Relaxed structures from a DFT study of interstitial C in Si3N4 (P31c)

They can include metastable forms and reference structures, such as a clean host or a free molecule. Learned potentials proposed many of the starting structures, and made any amorphous part.

A periodic cell (CN48Si36, charge +2), relaxed in r2SCAN:
85
Lattice="3.8763 -6.7139 5.6197 -7.7525 0 5.6197 -3.8763 -6.7139 -5.6197" pbc="T T T"
N -3.893 -6.708 -3.975
N -2.689 -8.871 -2.6
N -6.36 -6.708 -2.554
N -2.642 -4.575 -2.612
N -5.053 -9.349 -1.294
N -1.033 -6.403 -1.292
N -1.169 -2.611 -1.253
Si -3.596 -8.425 -1.195
N -3.885 -6.721 -1.168
N -8.83 -6.32 -1.232
Si -2.578 -5.59 -1.164
N -5.602 -4.412 -1.212
Si -5.526 -6.147 -1.136
Si -6.202 -9.58 -0.015
Si -8 -7.24 0.018
Si -0.181 -7.133 -0.007
Si -5.227 -3.277 0.042
Si -2.32 -2.888 0.018
Si -1.834 -10.356 0.095
N -2.692 -8.897 0.213
N -6.351 -6.73 0.245
N -2.682 -4.582 0.214
N -5.569 -9.019 1.522
N -1.018 -7.076 1.488
N -8.814 -6.975 1.538
N -1.707 -2.317 1.544
N -1.331 -10.982 1.619
Si -2.557 -7.867 1.614
N -3.867 -6.736 1.639
Si -3.572 -5.026 1.645
N -5.038 -4.098 1.558
Si 0.213 -11.734 1.727
Si -10.324 -7.832 1.652
Si -5.505 -7.292 1.651
Si -1.664 -0.595 1.669
N -0.071 -4.516 2.398
N -3.905 -11.196 2.482
N -7.747 -4.469 2.507
Si -4.113 -12.876 2.827
Si -5.228 -10.149 2.767
Si -7.96 -6.155 2.802
Si -0.255 -6.196 2.796
Si 1.472 -3.852 2.751
Si -6.172 -3.803 2.826
Si -1.386 -3.459 2.792
Si -2.365 -10.561 2.918
Si -9.075 -3.434 2.857
N -6.561 -11.24 3.025
N -2.579 -8.849 3.017
N 1.362 -6.801 3.01
N -6.328 -6.709 3.05
N -2.655 -4.607 3.029
N -6.559 -2.119 3.043
N -4.849 -9.365 4.293
N -1.04 -6.413 4.343
N 1.855 -4.561 4.307
N -5.566 -4.381 4.35
Si -6.511 -12.286 4.375
Si -3.437 -8.357 4.421
Si 2.15 -6.252 4.429
Si -5.479 -6.104 4.445
N -3.859 -6.697 4.454
Si -2.555 -5.566 4.457
Si -7.448 -1.694 4.469
N -7.36 -8.82 5.222
N -0.014 -8.961 5.32
N -3.901 -2.207 5.314
C -7.872 -9.981 5.391
Si -5.789 -9.496 5.643
Si -0.256 -7.281 5.639
Si -5.243 -3.253 5.623
N -6.827 -11.013 5.73
N -2.681 -4.551 5.837
N -6.518 -2.091 5.846
N -2.611 -8.8 5.852
N 1.392 -6.773 5.862
N -6.295 -6.656 5.861
N -5.425 -8.997 7.19
N -1.043 -7.009 7.178
Si -3.587 -4.975 7.242
N -5.067 -4.084 7.158
Si -2.566 -7.817 7.282
Si -5.482 -7.243 7.27
N -3.866 -6.675 7.287
N -3.923 -6.692 10.081

A periodic cell (CN48Si36, charge +4), relaxed in r2SCAN:
85
Lattice="3.8763 -6.7139 5.6197 -7.7525 0 5.6197 -3.8763 -6.7139 -5.6197" pbc="T T T"
N -3.923 -6.698 -3.975
N -2.61 -8.816 -2.62
N -6.336 -6.698 -2.604
N -2.8 -4.513 -2.474
N -8.767 -6.458 -1.365
N -1.668 -11.118 -1.281
N -5.017 -9.324 -1.282
N -1.02 -6.419 -1.289
N -5.578 -4.402 -1.3
N -1.117 -2.684 -1.281
Si -3.55 -8.404 -1.18
N -3.873 -6.709 -1.179
Si -5.5 -6.126 -1.195
Si -2.574 -5.593 -1.123
Si -7.891 -7.315 -0.18
Si -5.207 -3.262 -0.057
Si -1.373 -9.989 -0.026
Si -6.127 -9.633 0.013
Si -0.203 -7.309 0.018
Si -2.284 -2.912 0.023
N -2.597 -8.802 0.186
N -6.324 -6.73 0.191
N -2.592 -4.6 0.252
C -9.022 -5.297 1.152
N -8.868 -6.738 1.334
N -1.191 -10.799 1.503
N -5.569 -9.016 1.543
N -1.007 -7.028 1.521
N -4.963 -4.092 1.499
N -1.66 -2.32 1.529
Si -10.446 -7.865 1.598
Si -2.536 -7.839 1.631
Si -5.476 -7.294 1.601
N -3.858 -6.722 1.63
Si -3.483 -5.052 1.643
Si -1.679 -0.602 1.628
Si 0.156 -11.738 1.821
N -8.297 -4.676 2.069
N -3.892 -11.183 2.469
N 0.01 -4.465 2.5
Si -4.079 -12.869 2.725
Si -2.337 -10.523 2.803
Si -5.223 -10.141 2.812
Si -0.211 -6.158 2.801
Si 1.579 -3.832 2.816
Si -1.342 -3.444 2.817
Si -9.317 -3.332 2.839
Si -7.933 -6.258 2.883
Si -5.664 -3.579 2.903
N -2.659 -8.844 3.01
N -6.316 -6.656 2.99
N 1.434 -6.681 3.021
N -6.522 -2.153 2.993
N -6.526 -11.284 3.082
N -2.64 -4.579 3.055
N -5.004 -9.326 4.341
N -1.021 -6.419 4.32
Si -6.411 -12.394 4.365
Si -3.529 -8.4 4.43
N -3.861 -6.706 4.448
Si -5.476 -6.148 4.445
Si 2.24 -6.133 4.449
N -5.541 -4.387 4.361
Si -7.433 -1.726 4.436
Si -2.532 -5.595 4.465
N -7.714 -9.027 5.311
N 0.036 -8.972 5.279
N -3.863 -2.275 5.334
Si -6.108 -9.527 5.617
Si -0.209 -7.281 5.576
Si -5.216 -3.289 5.693
N -2.617 -8.841 5.813
N -6.319 -6.744 5.804
N 1.425 -6.746 5.821
N -6.496 -2.121 5.819
N -2.636 -4.59 5.863
N -6.189 -11.445 6.011
N -1.016 -7.042 7.112
N -5.581 -8.976 7.161
Si -2.552 -7.823 7.197
N -5.024 -4.112 7.176
Si -5.498 -7.233 7.257
N -3.858 -6.709 7.273
Si -3.544 -5.009 7.276
N -3.868 -6.734 10.088

A periodic cell (CN48Si36), relaxed in r2SCAN:
85
Lattice="3.8763 -6.7139 5.6197 -7.7525 0 5.6197 -3.8763 -6.7139 -5.6197" pbc="T T T"
N -3.993 -6.711 -4.006
N -2.743 -8.915 -2.581
N -6.366 -6.679 -2.594
N -2.622 -4.617 -2.583
N -8.771 -6.369 -1.444
N -1.69 -11.118 -1.255
N -5.061 -9.337 -1.262
N -5.581 -4.394 -1.278
N -1.221 -2.581 -1.281
Si -3.578 -8.436 -1.151
N -3.857 -6.723 -1.178
Si -5.481 -6.12 -1.196
Si -2.545 -5.591 -1.132
N -0.93 -6.224 -1.012
Si -7.887 -7.297 -0.318
Si -1.351 -9.975 0.01
Si -6.205 -9.622 0.006
Si -5.243 -3.281 0.016
Si -2.34 -2.889 0.006
Si -0.185 -7.255 0.111
N -2.639 -8.823 0.237
N -6.325 -6.742 0.176
N -2.73 -4.562 0.23
N -9.041 -7.077 0.896
N -1.15 -10.781 1.549
N -5.629 -9.007 1.542
Si 0.296 -11.746 1.648
Si -5.542 -7.277 1.644
N -1.019 -7.077 1.615
N -5.041 -4.084 1.556
N -1.745 -2.323 1.551
Si -1.701 -0.59 1.635
Si -10.472 -7.865 1.651
Si -2.575 -7.834 1.668
N -3.899 -6.713 1.652
Si -3.578 -5.011 1.665
C -9.09 -6.784 2.152
N -3.878 -11.128 2.426
N -0.023 -4.507 2.509
N -7.711 -4.383 2.588
Si -4.099 -12.806 2.695
Si -2.305 -10.51 2.808
Si -5.248 -10.131 2.812
Si -0.22 -6.181 2.844
Si 1.547 -3.857 2.825
Si -1.362 -3.451 2.82
Si -9.126 -3.422 2.832
Si -6.129 -3.768 2.858
N -6.524 -11.286 3.04
N -2.646 -4.606 3.047
N -2.679 -8.838 3.056
N -6.285 -6.677 3.085
N 1.432 -6.689 3.055
Si -7.852 -5.989 3.12
N -6.49 -2.091 3.085
Si -6.428 -12.313 4.443
N -5.038 -9.338 4.355
N -1.035 -6.402 4.352
N -5.533 -4.418 4.364
Si -3.564 -8.427 4.483
N -3.847 -6.726 4.495
Si -5.454 -6.141 4.51
Si 2.256 -6.139 4.481
Si -2.554 -5.591 4.471
Si -7.465 -1.728 4.486
N -3.906 -2.285 5.244
N -0.031 -8.957 5.296
N -7.753 -8.932 5.325
Si -6.187 -9.611 5.63
Si -0.242 -7.276 5.593
Si -5.289 -3.292 5.656
N -6.542 -11.305 5.842
N 1.381 -6.737 5.834
N -2.653 -8.849 5.877
N -6.286 -6.748 5.887
N -2.663 -4.589 5.862
N -6.679 -2.302 5.898
N -1.036 -7.005 7.105
N -5.566 -9.035 7.163
N -5.036 -4.098 7.18
Si -2.549 -7.829 7.287
Si -5.484 -7.304 7.305
N -3.864 -6.715 7.303
Si -3.566 -5.011 7.282
N -3.866 -6.727 10.1

A periodic cell (CN48Si36, atomic moments summing to 1.1 μB), relaxed in r2SCAN:
85
Lattice="3.8763 -6.7139 5.6197 -7.7525 0 5.6197 -3.8763 -6.7139 -5.6197" pbc="T T T"
N -3.885 -6.736 -3.972
N -2.671 -8.869 -2.589
N -6.328 -6.711 -2.591
N -2.627 -4.628 -2.604
N -1.693 -11.132 -1.273
N -5.033 -9.352 -1.272
N -8.805 -6.452 -1.289
N -1.004 -6.401 -1.263
N -5.526 -4.423 -1.289
N -1.151 -2.665 -1.265
Si -3.559 -8.438 -1.163
N -3.858 -6.735 -1.171
Si -5.49 -6.156 -1.175
Si -2.555 -5.609 -1.166
Si -1.334 -10.005 0.001
Si -6.189 -9.602 0.003
Si -0.209 -7.284 0.017
Si -7.964 -7.239 0.008
Si -5.258 -3.3 0.005
Si -2.314 -2.915 0.014
N -2.615 -8.84 0.215
N -6.282 -6.82 0.191
N -2.656 -4.605 0.221
C -7.749 -4.516 0.864
N -1.169 -10.821 1.54
N -5.558 -9.054 1.54
N -1.022 -7.038 1.541
N -1.69 -2.336 1.538
Si 0.292 -11.75 1.635
Si -10.325 -7.862 1.644
Si -2.55 -7.858 1.644
Si -5.487 -7.326 1.636
N -8.782 -7.064 1.552
N -3.865 -6.734 1.648
Si -3.548 -5.035 1.644
N -5.009 -4.095 1.551
Si -1.638 -0.602 1.644
N -7.752 -4.492 2.412
N -3.875 -11.206 2.524
N 0.001 -4.493 2.5
Si -4.096 -12.894 2.822
Si -2.303 -10.554 2.821
Si -5.227 -10.173 2.82
Si -7.974 -6.244 2.825
Si -0.222 -6.178 2.817
Si -6.123 -3.807 2.825
Si 1.57 -3.841 2.817
Si -1.347 -3.457 2.817
Si -9.159 -3.424 2.824
N -6.509 -11.33 3.028
N -2.667 -8.865 3.03
N -6.321 -6.7 3.017
N 1.421 -6.706 3.03
N -2.625 -4.615 3.029
N -6.555 -2.147 3.017
N -5.049 -9.316 4.33
N -1.025 -6.419 4.349
Si -6.447 -12.332 4.445
Si -3.567 -8.417 4.447
N -5.594 -4.407 4.356
N -3.879 -6.714 4.451
Si 2.239 -6.152 4.457
Si -5.506 -6.147 4.454
Si -2.556 -5.601 4.456
Si -7.441 -1.719 4.454
N -7.739 -8.964 5.315
N -0.004 -8.981 5.315
N -3.886 -2.239 5.318
Si -6.157 -9.642 5.623
Si -0.23 -7.293 5.622
Si -5.228 -3.274 5.636
N -6.622 -11.311 5.811
N -2.597 -8.779 5.813
N 1.419 -6.766 5.836
N -6.326 -6.736 5.841
N -2.681 -4.582 5.833
N -6.522 -2.135 5.841
N -5.586 -9.031 7.166
N -1.021 -7.028 7.16
N -5.037 -4.104 7.16
Si -2.554 -7.83 7.255
Si -5.507 -7.294 7.263
N -3.877 -6.719 7.267
Si -3.563 -5.017 7.262
N -3.889 -6.74 10.069

A periodic cell (CN48Si36, charge -2), relaxed in r2SCAN:
85
Lattice="3.8763 -6.7139 5.6197 -7.7525 0 5.6197 -3.8763 -6.7139 -5.6197" pbc="T T T"
N -3.916 -6.664 -3.993
N -6.346 -6.574 -2.64
N -2.628 -4.526 -2.606
N -2.797 -8.811 -2.547
N -1.755 -11.084 -1.268
N -3.786 -6.581 -1.269
N -8.852 -6.405 -1.275
N -0.987 -6.323 -1.253
N -5.546 -4.326 -1.297
N -1.173 -2.602 -1.254
Si -5.447 -6.095 -1.206
Si -2.519 -5.517 -1.182
Si -3.856 -8.355 -1.036
N -5.537 -7.902 -0.439
Si -1.436 -9.929 -0.005
Si -6.144 -9.497 -0.037
Si -8.043 -7.27 0.013
Si -0.238 -7.233 0.011
Si -5.241 -3.241 0.004
Si -2.321 -2.853 0.038
N -2.693 -8.775 0.239
C -6.306 -6.727 0.223
N -2.672 -4.537 0.228
N -1.199 -10.752 1.533
N -1.038 -7.032 1.547
N -5.045 -4.052 1.546
N -8.83 -6.991 1.572
Si -3.592 -5.014 1.629
N -1.712 -2.291 1.582
Si 0.276 -11.68 1.659
N -5.687 -9.054 1.673
Si -10.369 -7.808 1.708
Si -2.583 -7.816 1.656
Si -5.51 -7.324 1.703
N -3.885 -6.704 1.679
Si -1.658 -0.547 1.652
N 0.008 -4.525 2.332
N -7.753 -4.448 2.488
N -3.924 -11.145 2.557
Si -4.124 -12.832 2.839
Si -2.34 -10.497 2.826
Si -0.234 -6.16 2.804
Si -7.961 -6.145 2.819
Si -6.187 -3.795 2.828
Si 1.491 -3.765 2.827
Si -1.329 -3.525 2.799
Si -9.098 -3.402 2.814
Si -5.292 -10.141 2.878
N -2.656 -4.63 2.998
N -6.575 -2.105 3.045
N -6.56 -11.307 3.069
N -2.696 -8.811 3.055
N -6.335 -6.677 3.089
N 1.4 -6.702 3.055
N -1.043 -6.374 4.349
N -5.051 -9.321 4.406
N -5.617 -4.374 4.375
N -0.969 -3.139 4.394
Si -6.484 -12.291 4.475
Si -3.587 -8.382 4.476
N -3.896 -6.684 4.49
Si -5.525 -6.106 4.49
Si 2.207 -6.1 4.462
Si -2.578 -5.533 4.479
Si -7.462 -1.672 4.483
N -7.791 -8.924 5.312
N -0.014 -8.91 5.337
N -3.949 -2.241 5.311
Si -6.22 -9.576 5.646
Si -0.247 -7.224 5.633
Si -5.268 -3.247 5.66
N 1.398 -6.718 5.84
N -6.579 -11.263 5.853
N -2.641 -8.787 5.858
N -6.344 -6.719 5.873
N -2.745 -4.534 5.853
N -6.554 -2.079 5.875
N -5.583 -8.995 7.168
N -1.049 -6.979 7.17
N -5.077 -4.048 7.198
Si -2.58 -7.793 7.283
Si -5.52 -7.266 7.288
N -3.9 -6.677 7.296
Si -3.599 -4.956 7.275
N -3.923 -6.691 10.093

A periodic cell (CN48Si36, charge -1, atomic moments summing to 0.6 μB), relaxed in r2SCAN:
85
Lattice="3.8763 -6.7139 5.6197 -7.7525 0 5.6197 -3.8763 -6.7139 -5.6197" pbc="T T T"
N -3.952 -6.71 -3.972
Si -2.71 -7.908 -3.88
N -6.323 -6.645 -2.649
N -2.65 -4.6 -2.557
N -2.794 -8.938 -2.517
N -8.744 -6.502 -1.651
N -5.598 -4.399 -1.267
N -1.179 -2.621 -1.257
N -1.702 -11.124 -1.229
N -5.088 -9.344 -1.226
N -3.866 -6.726 -1.163
Si -5.492 -6.126 -1.207
Si -3.607 -8.443 -1.099
N -0.977 -6.299 -1.113
Si -2.553 -5.596 -1.135
Si -7.92 -7.237 -0.342
Si -1.336 -9.981 0.027
Si -5.25 -3.292 0.025
Si -2.321 -2.912 0.014
Si -6.228 -9.61 0.053
Si -0.208 -7.233 0.08
N -6.307 -6.776 0.157
N -2.648 -8.836 0.265
N -2.7 -4.588 0.254
N -9.079 -6.454 0.564
N -1.167 -10.775 1.574
N -5.628 -9.016 1.58
Si -5.546 -7.286 1.647
N -1.029 -7.045 1.594
N -5.043 -4.092 1.567
N -1.726 -2.329 1.557
Si -1.662 -0.593 1.617
Si 0.287 -11.723 1.668
Si -2.574 -7.837 1.682
N -3.897 -6.72 1.665
Si -3.578 -5.02 1.679
C -9.005 -6.932 1.847
N -3.878 -11.114 2.413
N -0.027 -4.501 2.514
Si -4.063 -12.809 2.591
N -7.737 -4.447 2.57
Si -2.319 -10.502 2.822
Si -0.216 -6.174 2.833
Si -9.119 -3.446 2.835
Si -1.365 -3.446 2.848
Si -5.274 -10.164 2.851
Si 1.544 -3.863 2.863
Si -6.167 -3.807 2.864
Si -7.925 -6.112 2.98
N -6.5 -11.336 3.125
N -2.667 -8.826 3.08
N -6.287 -6.661 3.075
N 1.438 -6.682 3.052
N -2.653 -4.601 3.069
N -6.514 -2.124 3.072
N -1.036 -6.409 4.333
N -5.041 -9.336 4.378
N -5.552 -4.396 4.396
Si -3.571 -8.42 4.497
N -3.862 -6.717 4.508
Si -5.477 -6.124 4.506
Si 2.298 -6.141 4.474
Si -2.558 -5.589 4.5
Si -7.442 -1.722 4.499
Si -6.268 -12.449 4.67
N -0.016 -8.991 5.28
N -7.775 -8.897 5.32
N -3.915 -2.241 5.334
Si -0.219 -7.305 5.545
Si -6.219 -9.583 5.635
Si -5.261 -3.273 5.697
N -6.68 -11.212 5.837
N 1.408 -6.766 5.809
N -2.65 -8.854 5.881
N -6.306 -6.733 5.887
N -2.681 -4.585 5.894
N -6.598 -2.206 5.924
N -1.023 -7.014 7.024
N -5.578 -9.03 7.178
N -5.035 -4.1 7.221
Si -2.534 -7.83 7.294
Si -5.481 -7.301 7.302
N -3.86 -6.722 7.314
Si -3.543 -5.014 7.365
N -3.845 -6.742 10.127

A periodic cell (CN48Si36, charge +1, atomic moments summing to 0.6 μB), relaxed in r2SCAN:
85
Lattice="3.8763 -6.7139 5.6197 -7.7525 0 5.6197 -3.8763 -6.7139 -5.6197" pbc="T T T"
N -3.879 -6.719 -3.984
N -2.627 -8.848 -2.584
N -6.325 -6.692 -2.606
N -2.647 -4.593 -2.607
N -1.718 -11.147 -1.285
N -5.035 -9.337 -1.294
N -8.773 -6.407 -1.286
N -1.028 -6.362 -1.289
N -5.561 -4.407 -1.282
N -1.167 -2.616 -1.29
Si -3.574 -8.415 -1.181
N -3.875 -6.717 -1.178
Si -5.509 -6.141 -1.178
Si -2.58 -5.576 -1.182
Si -1.471 -10.075 0.018
Si -6.181 -9.604 -0.012
Si -7.972 -7.264 -0.008
Si -0.235 -7.135 0.01
Si -5.228 -3.278 -0.005
Si -2.31 -2.889 -0.01
N -2.643 -8.839 0.214
N -6.327 -6.741 0.204
N -2.672 -4.577 0.207
N -1.145 -10.788 1.535
N -5.542 -9.028 1.512
N -8.796 -6.989 1.508
N -1.015 -7.046 1.533
N -5.035 -4.092 1.526
N -1.685 -2.321 1.521
Si 0.316 -11.739 1.633
Si -10.305 -7.833 1.626
Si -2.568 -7.842 1.64
Si -5.497 -7.292 1.622
N -3.867 -6.714 1.629
Si -3.567 -5.01 1.632
Si -1.632 -0.591 1.633
N -3.862 -11.197 2.483
N -7.762 -4.462 2.476
N -0.002 -4.48 2.485
Si -4.094 -12.886 2.797
Si -2.303 -10.538 2.825
Si -5.221 -10.171 2.769
Si -7.966 -6.158 2.782
Si -0.218 -6.163 2.819
Si -6.183 -3.825 2.797
Si 1.578 -3.836 2.787
Si -9.115 -3.445 2.812
Si -1.357 -3.448 2.795
N -6.488 -11.343 2.999
N -2.661 -8.85 3.023
N 1.42 -6.707 3.01
N -6.306 -6.645 2.993
N -2.626 -4.611 3.013
N -6.552 -2.138 3.018
C -7.813 -8.913 3.732
N -5.037 -9.336 4.315
N -1.026 -6.41 4.338
N -5.57 -4.393 4.334
Si -6.433 -12.331 4.422
Si -3.55 -8.406 4.441
N -3.874 -6.713 4.444
Si 2.244 -6.172 4.438
Si -5.493 -6.117 4.424
Si -2.555 -5.591 4.443
Si -7.438 -1.713 4.446
N -7.821 -8.931 5.124
N -0.005 -8.955 5.299
N -3.878 -2.239 5.315
Si -6.086 -9.666 5.617
Si -0.223 -7.27 5.614
Si -5.228 -3.278 5.615
N -6.567 -11.293 5.806
N -2.641 -8.838 5.829
N -6.329 -6.745 5.805
N 1.423 -6.745 5.829
N -2.664 -4.58 5.825
N -6.512 -2.124 5.837
N -5.628 -9.03 7.137
N -1.029 -7.024 7.142
N -5.047 -4.132 7.13
Si -5.511 -7.286 7.244
N -3.881 -6.729 7.247
Si -3.564 -5.026 7.239
Si -2.557 -7.844 7.254
N -3.876 -6.725 10.063

A periodic cell (CN48Si36, charge +3, atomic moments summing to 0.6 μB), relaxed in r2SCAN:
85
Lattice="3.8763 -6.7139 5.6197 -7.7525 0 5.6197 -3.8763 -6.7139 -5.6197" pbc="T T T"
N -3.9 -6.686 -3.98
N -2.603 -8.811 -2.632
N -6.327 -6.695 -2.605
N -2.719 -4.555 -2.497
N -8.769 -6.463 -1.352
N -1.669 -11.103 -1.301
N -5.009 -9.332 -1.281
N -5.559 -4.403 -1.312
Si -3.542 -8.41 -1.186
N -3.867 -6.716 -1.175
N -1.023 -6.435 -1.244
Si -5.492 -6.129 -1.195
N -1.129 -2.66 -1.244
Si -2.573 -5.595 -1.108
Si -7.901 -7.311 -0.141
Si -1.362 -9.991 -0.026
Si -6.138 -9.629 0.003
Si -0.198 -7.325 0.042
Si -5.214 -3.272 -0.049
Si -2.298 -2.903 0.039
N -2.589 -8.803 0.188
N -6.314 -6.745 0.187
N -2.637 -4.588 0.261
C -8.792 -5.217 1.071
N -8.827 -6.701 1.388
N -1.155 -10.807 1.499
N -5.56 -9.026 1.533
N -1.004 -7.037 1.54
N -5.051 -4.13 1.48
N -1.664 -2.309 1.54
Si -10.4 -7.828 1.598
Si -2.543 -7.833 1.634
Si -5.482 -7.305 1.606
N -3.868 -6.718 1.642
Si -1.657 -0.586 1.629
Si -3.552 -5.025 1.66
Si 0.248 -11.723 1.764
N -8.048 -4.591 2.197
N -3.883 -11.19 2.474
N 0.003 -4.465 2.493
Si -4.077 -12.879 2.741
Si -6.137 -3.798 2.73
Si -2.316 -10.533 2.792
Si -5.215 -10.143 2.81
Si -0.21 -6.156 2.808
Si 1.578 -3.823 2.783
Si -1.352 -3.444 2.816
Si -7.948 -6.26 2.924
Si -9.25 -3.361 2.873
N -2.659 -8.851 3.004
N -6.332 -6.706 3.005
N 1.436 -6.679 3.026
N -2.649 -4.578 3.048
N -6.614 -2.176 2.969
N -6.527 -11.275 3.074
N -5.002 -9.325 4.341
N -1.023 -6.412 4.329
N -5.686 -4.41 4.292
Si -6.392 -12.363 4.386
Si -3.531 -8.397 4.427
N -3.871 -6.699 4.448
Si -5.498 -6.151 4.447
Si 2.242 -6.118 4.45
Si -7.437 -1.701 4.431
Si -2.541 -5.59 4.458
N -7.699 -9.033 5.324
N 0.024 -8.966 5.296
N -3.867 -2.275 5.324
Si -6.089 -9.537 5.637
Si -0.213 -7.274 5.59
Si -5.247 -3.293 5.601
N -2.621 -8.837 5.811
N -6.312 -6.774 5.82
N 1.426 -6.734 5.824
N -6.478 -2.078 5.806
N -2.64 -4.589 5.854
N -6.152 -11.402 6.05
N -1.021 -7.04 7.125
N -5.044 -4.115 7.119
N -5.559 -8.995 7.187
Si -2.556 -7.834 7.218
Si -5.486 -7.25 7.271
N -3.855 -6.702 7.273
Si -3.554 -5.001 7.264
N -3.862 -6.699 10.093

A periodic cell (CN48Si36, charge +2), relaxed in r2SCAN:
85
Lattice="3.8763 -6.7139 5.6197 -7.7525 0 5.6197 -3.8763 -6.7139 -5.6197" pbc="T T T"
N -3.858 -6.795 -3.951
N -2.59 -8.899 -2.567
N -6.353 -6.723 -2.572
N -2.627 -4.576 -2.598
N -4.975 -9.351 -1.253
N -1.006 -6.254 -1.269
N -5.6 -4.403 -1.266
N -1.162 -2.634 -1.281
Si -3.537 -8.391 -1.208
N -3.882 -6.696 -1.191
N -8.809 -6.358 -1.228
Si -5.527 -6.137 -1.156
Si -2.581 -5.552 -1.152
C -1.181 -9.129 -0.175
Si -1.068 -10.865 -0.048
Si -6.167 -9.597 -0.003
Si -7.974 -7.254 0.018
Si -5.239 -3.282 0.001
Si -2.311 -2.893 0.014
N -2.399 -8.547 0.121
Si -0.195 -6.843 0.098
N -6.335 -6.725 0.236
N -2.68 -4.573 0.231
N -5.55 -9.024 1.527
N -8.792 -7.001 1.547
N -5.035 -4.092 1.526
N -1.25 -11.071 1.621
Si -10.277 -7.894 1.649
Si -5.508 -7.289 1.65
N -1.054 -6.859 1.581
N -3.886 -6.698 1.649
N -1.673 -2.355 1.551
Si -2.527 -7.737 1.675
Si -3.567 -4.993 1.659
Si -1.639 -0.635 1.675
Si 0.287 -11.834 1.775
N -7.748 -4.458 2.448
N -3.921 -11.204 2.51
N 0.015 -4.501 2.511
Si -4.115 -12.893 2.834
Si -2.365 -10.566 2.838
Si -5.262 -10.165 2.791
Si -7.959 -6.132 2.799
Si 1.581 -3.88 2.775
Si -6.171 -3.821 2.784
Si -1.335 -3.469 2.828
Si -9.089 -3.431 2.795
Si -0.219 -6.164 2.894
N -6.556 -11.307 3.024
N -2.672 -8.854 2.983
N 1.332 -6.923 3.001
N -6.334 -6.697 3.044
N -2.627 -4.602 3.048
N -6.548 -2.151 3.019
N 2.149 -4.735 4.19
N -5.085 -9.326 4.328
N -5.537 -4.38 4.305
Si -6.498 -12.35 4.389
Si -3.564 -8.416 4.438
N -1.024 -6.406 4.399
Si 2.207 -6.445 4.365
Si -5.472 -6.095 4.427
N -3.868 -6.72 4.452
Si -2.554 -5.591 4.47
Si -7.407 -1.777 4.465
N -0.011 -8.967 5.317
N -3.859 -2.22 5.301
N -7.766 -8.562 5.403
Si -6.214 -9.52 5.594
Si -5.19 -3.282 5.599
N -6.963 -11.186 5.723
Si -0.239 -7.295 5.66
N -2.644 -8.831 5.825
N 1.434 -6.824 5.845
N -2.669 -4.571 5.841
N -6.484 -2.158 5.848
N -6.277 -6.557 5.878
N -5.581 -9.046 7.1
N -5.026 -4.097 7.131
Si -5.507 -7.3 7.231
N -1.041 -7.037 7.184
Si -3.578 -5.024 7.241
Si -2.57 -7.85 7.263
N -3.886 -6.726 7.279
N -3.873 -6.809 10.075

A periodic cell (CN48Si36, charge +1, atomic moments summing to 0.6 μB), relaxed in r2SCAN:
85
Lattice="3.8763 -6.7139 5.6197 -7.7525 0 5.6197 -3.8763 -6.7139 -5.6197" pbc="T T T"
N -3.892 -6.728 -3.963
N -2.666 -8.852 -2.562
N -6.355 -6.74 -2.597
N -2.571 -4.653 -2.597
N -1.709 -11.14 -1.251
N -8.79 -6.414 -1.251
N -0.998 -6.432 -1.279
N -5.651 -4.441 -1.273
N -5.034 -9.346 -1.247
N -3.882 -6.72 -1.155
Si -5.526 -6.18 -1.169
Si -2.53 -5.645 -1.174
Si -3.563 -8.428 -1.14
C -3.364 -2.675 -0.847
Si -1.363 -10.006 0.026
Si -6.185 -9.607 0.026
Si -7.978 -7.277 0.023
Si -0.225 -7.287 0.018
Si -5.538 -3.347 0.023
Si -1.854 -3.098 0.017
N -2.64 -8.84 0.249
N -6.33 -6.75 0.232
N -2.516 -4.676 0.27
N -5.566 -9.034 1.548
N -5.013 -4.062 1.496
N -1.62 -2.349 1.538
N -1.169 -10.822 1.567
N -8.774 -7.028 1.554
N -1.032 -7.04 1.557
Si -3.545 -5.007 1.631
Si -1.64 -0.608 1.64
Si 0.31 -11.743 1.664
Si -10.302 -7.836 1.674
Si -2.57 -7.841 1.668
Si -5.501 -7.302 1.657
N -3.876 -6.705 1.655
N -7.681 -4.51 2.422
N -3.908 -11.204 2.495
N 0 -4.475 2.488
Si -4.119 -12.885 2.842
Si -2.348 -10.544 2.805
Si -5.259 -10.165 2.82
Si -7.943 -6.182 2.807
Si -0.226 -6.153 2.805
Si -6.138 -3.823 2.825
Si 1.569 -3.824 2.833
Si -9.029 -3.502 2.773
Si -1.345 -3.454 2.859
N -6.527 -11.328 3.047
N -6.312 -6.711 3.046
N -2.673 -4.557 3.038
N -6.417 -2.122 3.032
N -2.705 -8.854 3.059
N 1.397 -6.731 3.054
N -5.089 -9.34 4.344
N -1.049 -6.285 4.343
N -8.601 -2.796 4.321
N -5.56 -4.404 4.363
Si -7.3 -1.697 4.443
Si -6.447 -12.309 4.473
Si -3.641 -8.41 4.459
N -3.891 -6.706 4.471
Si 2.244 -6.163 4.455
Si -5.523 -6.138 4.475
Si -2.615 -5.549 4.454
N -0.517 -8.757 5.106
N -7.771 -8.972 5.335
N -3.87 -2.244 5.321
Si -6.204 -9.621 5.642
Si -0.301 -7.058 5.66
Si -5.208 -3.282 5.651
N 1.387 -6.789 5.83
N -6.561 -11.307 5.858
N -2.866 -8.888 5.928
N -6.339 -6.752 5.858
N -2.698 -4.577 5.862
N -6.462 -2.102 5.871
N -5.589 -9.053 7.187
N -1.085 -6.98 7.163
N -5.044 -4.1 7.181
Si -2.605 -7.836 7.277
Si -5.527 -7.317 7.282
N -3.908 -6.718 7.298
Si -3.583 -5.021 7.288
N -3.875 -6.741 10.087
